Monoclinic MnTiVO4 from first principles

This crystal was modelled from MnTiVS4 (Cm) by replacing S by O.

VASP relaxed the cell in PBEsol, with PBE PAW potentials (O, Ti_sv, V_sv, Mn_pv), a 520 eV cutoff, Gaussian smearing of 0.1 eV. That geometry also served for the hybrid HSE06 (VASP) and r2SCAN (VASP).

Computing times, on virtual CPUs of a shared Intel Xeon server
Method | k-points | One run
PBEsol (VASP) | 13×8×13 | 3 min on 12 CPUs
r2SCAN (VASP) | 13×8×13 | 30 min on 12 CPUs
HSE06 (VASP) | 7×5×7 | 3.3 h on 16 CPUs
One run is the wall time to compute the 7-atom cell from scratch, at fixed geometry with those k-points, plus any analysis of its bands, orbitals and charges, which differs between methods.

The formation energy's elemental references include antiferromagnetic fcc Mn. The density of states is a broadened average over interpolated bands, and can be 20% or more from the value at the Fermi level itself. Bulk MnTiVO4 was computed with parallel spins. At its relaxed geometry under PBEsol, one antiparallel start ends about 85 meV per magnetic atom lower, so the moment, gap and stability given are not the ground state's.

data_MnTiVO4
_symmetry_space_group_name_H-M 'Cm'
_symmetry_Int_Tables_number 8
_cell_length_a 10.492
_cell_length_b 2.918
_cell_length_c 5.36
_cell_angle_alpha 90
_cell_angle_beta 119.66
_cell_angle_gamma 90
loop_
_atom_site_label
_atom_site_fract_x
_atom_site_fract_y
_atom_site_fract_z
O1 0.1019 0 0.6738
O2 0.3754 0 0.6699
O3 0.6101 0 0.2749
O4 0.8509 0 0.1222
Ti1 0.4544 0 0.3956
V1 0.7414 0 0.6889
Mn1 0.0503 0 0.9906

Property | PBEsol | HSE06 | r2SCAN
Formation energy (eV/atom) | −2.219 | n/a | n/a
Spin moment per atom (μB) | 0.89 | 1.02 | 1.03
Volume per atom (Å³) | 10.18 | n/a | n/a
Density of states at E_F (states/eV per atom) | 0.62 | n/a | 0.35

It has no band gap in PBEsol, and the states at the Fermi level are mainly V d and Ti d. PBEsol+DMFT in the program w2dynamics has no result, as it moved more charge than its fixed density allows.